Relaxed structures: MgBr2

In a sheet of MgBr2, every Mg atom was replaced by Co, Cu or Sn. Each began in the structure of MgBr2, and the atoms and the in-plane lattice relaxed within its symmetry.

A sheet of CuBr2, spin-polarized, unstable to distortion according to a learned potential, relaxed in PBEsol (VASP):
3
Lattice="3.6223 0 0 -1.8112 3.137 0 0 0 16.0467" pbc="T T F"
Br 1.811 1.046 6.587
Cu 0 0 8.023
Br 0 2.091 9.46
